Relaxed structures: In5P2As2Sb

In In5P2As2Sb, one In atom in 15 (next to 2 As and 2 P) was replaced by Mg or Sn. All runs used one cell of 30 atoms, in which the atoms and the lattice relaxed.

Mg substituting for In (next to 2 As and 2 P) in In5P2As2Sb (Cm), 1 in 15, relaxed in r2SCAN:
30
Lattice="-7.1915 -6.4004 -0.0219 7.1915 -6.4004 0.0219 -5.2021 0 9.2336" pbc="T T T"
As -0.019 -8.537 0.106
As -7.211 -6.397 0.085
As -0.069 -4.267 0.09
In 0.676 -10.667 1.533
In 0.662 -6.369 1.478
In 0.662 -2.165 1.478
As -3.889 -8.521 1.738
As -3.891 -4.267 1.669
As 3.303 -6.414 1.76
In -3.163 -10.667 3.085
In -3.172 -6.354 3.077
In -3.172 -2.179 3.077
P -0.688 -10.667 3.716
P -0.679 -6.392 3.684
P -0.679 -2.142 3.684
In -0.204 -8.514 5.072
In -7.396 -6.42 5.051
In -0.17 -4.267 5.053
Sb -4.581 -10.667 5.52
Sb -4.602 -6.391 5.504
Sb -4.602 -2.143 5.504
In -10.952 -6.423 7.13
In -3.761 -8.512 7.152
In -3.788 -4.267 7.182
P -1.245 -8.538 7.398
P -8.436 -6.397 7.376
P -1.246 -4.267 7.389
In -7.796 -8.519 8.65
Mg -7.802 -4.267 8.626
In -0.605 -6.415 8.672

Mg substituting for In (next to 2 As and 2 P) in In5P2As2Sb (Cm), 1 in 15, relaxed in PBEsol:
30
Lattice="-7.159 -6.367 -0.0247 7.159 -6.367 0.0247 -5.1748 0 9.1923" pbc="T T T"
As -0.022 -8.493 0.109
As -7.181 -6.363 0.084
As -0.074 -4.245 0.094
In 0.673 -10.612 1.533
In 0.663 -6.337 1.475
In 0.663 -2.153 1.475
As -3.868 -8.473 1.731
As -3.869 -4.245 1.652
As 3.291 -6.383 1.755
In -3.146 -10.612 3.074
In -3.152 -6.317 3.066
In -3.152 -2.172 3.066
P -0.683 -10.612 3.704
P -0.672 -6.357 3.668
P -0.672 -2.132 3.668
In -0.203 -8.468 5.048
In -7.362 -6.389 5.023
In -0.165 -4.245 5.033
Sb -4.557 -10.612 5.497
Sb -4.582 -6.351 5.477
Sb -4.582 -2.138 5.477
In -3.745 -8.462 7.119
In -10.904 -6.394 7.094
In -3.765 -4.245 7.155
P -8.397 -6.369 7.337
P -1.239 -8.487 7.361
P -1.235 -4.245 7.355
In -7.759 -8.477 8.608
In -0.6 -6.379 8.633
Mg -7.766 -4.245 8.568

Mg substituting for In (next to 2 As and 2 P) in In5P2As2Sb (Cm), 1 in 15, relaxed in HSE06:
30
Lattice="-7.1914 -6.3737 -0.0273 7.1914 -6.3737 0.0273 -5.1951 0 9.2549" pbc="T T T"
As -0.021 -8.502 0.104
As -7.212 -6.37 0.077
As -0.066 -4.249 0.089
In 0.677 -10.623 1.542
In 0.664 -6.343 1.487
In 0.664 -2.155 1.487
As -3.887 -8.485 1.738
As -3.89 -4.249 1.672
As 3.304 -6.387 1.766
In -3.156 -10.623 3.092
In -3.165 -6.328 3.085
In -3.165 -2.171 3.085
P -0.684 -10.623 3.724
P -0.675 -6.365 3.692
P -0.675 -2.133 3.692
In -0.205 -8.479 5.087
In -7.396 -6.393 5.059
In -0.171 -4.249 5.068
Sb -4.58 -10.623 5.52
Sb -4.6 -6.362 5.506
Sb -4.6 -2.136 5.506
In -3.752 -8.476 7.179
In -10.944 -6.396 7.152
In -3.776 -4.249 7.211
P -1.24 -8.499 7.41
P -8.431 -6.373 7.382
P -1.238 -4.249 7.404
Mg -7.799 -4.249 8.643
In -7.792 -8.483 8.671
In -0.601 -6.389 8.698

Sn substituting for In (next to 2 As and 2 P) in In5P2As2Sb (Cm), 1 in 15, relaxed in r2SCAN:
30
Lattice="-7.1851 -6.5294 0.0029 7.1851 -6.5294 -0.0029 -5.2293 0 9.2283" pbc="T T T"
As -0.016 -8.706 0.103
As -7.201 -6.529 0.106
As 0.016 -4.353 0.111
In 0.613 -10.882 1.484
In 0.634 -6.545 1.499
In 0.634 -2.16 1.499
As -3.899 -8.709 1.746
As 3.286 -6.527 1.743
As -3.904 -4.353 1.766
In -3.183 -10.882 3.091
In -3.164 -6.548 3.091
In -3.164 -2.158 3.091
P -0.694 -10.882 3.707
P -0.681 -6.523 3.709
P -0.681 -2.182 3.709
In -0.177 -8.705 5.034
In -7.362 -6.531 5.037
In -0.171 -4.353 5.051
Sb -4.579 -10.882 5.533
Sb -4.589 -6.528 5.522
Sb -4.589 -2.178 5.522
In -3.842 -8.7 7.093
In -11.027 -6.535 7.096
In -3.823 -4.353 7.076
P -1.286 -8.662 7.369
P -8.471 -6.573 7.372
P -1.279 -4.353 7.375
Sn -7.826 -4.353 8.648
In -7.825 -8.731 8.664
In -0.64 -6.504 8.661

Sn substituting for In (next to 2 As and 2 P) in In5P2As2Sb (Cm), 1 in 15, relaxed in PBEsol:
30
Lattice="-7.1576 -6.4824 0.0091 7.1576 -6.4824 -0.0091 -5.2172 0 9.1989" pbc="T T T"
As -0.018 -8.642 0.098
As -7.175 -6.483 0.107
As 0.012 -4.322 0.106
In 0.604 -10.804 1.477
In 0.619 -6.501 1.504
In 0.619 -2.142 1.504
As -3.895 -8.651 1.733
As 3.262 -6.474 1.724
As -3.894 -4.322 1.764
In -3.165 -10.804 3.08
In -3.152 -6.51 3.08
In -3.152 -2.134 3.08
P -0.688 -10.804 3.691
P -0.684 -6.482 3.705
P -0.684 -2.162 3.705
In -0.171 -8.649 5.02
In -7.329 -6.476 5.029
In -0.184 -4.322 5.036
Sb -4.574 -10.804 5.5
Sb -4.566 -6.489 5.502
Sb -4.566 -2.155 5.502
In -3.814 -4.322 7.05
In -3.828 -8.651 7.073
In -10.985 -6.474 7.083
P -1.281 -8.622 7.343
P -1.283 -4.322 7.348
P -8.438 -6.504 7.352
In -7.803 -8.662 8.638
In -0.645 -6.464 8.629
Sn -7.802 -4.322 8.639
